Relaxed structures: GaVC2

In GaVC2, every V atom was replaced by Nb or Ta. Each began in the structure of GaVC2, and the atoms and the lattice relaxed within its symmetry.

GaNbC2 (P63mc), held on the lattice of GaVC2, relaxed in PBE (GPAW):
{"group": "P6_3mc", "cell": {"a": 3.314, "c": 10.528}, "sites": [["C", "2a", 0, 0, 0.4981], ["C", "2b", "1/3", "2/3", 0.25], ["Ga", "2a", 0, 0, 0.1945], ["Nb", "2b", "1/3", "2/3", 0.4334]]}
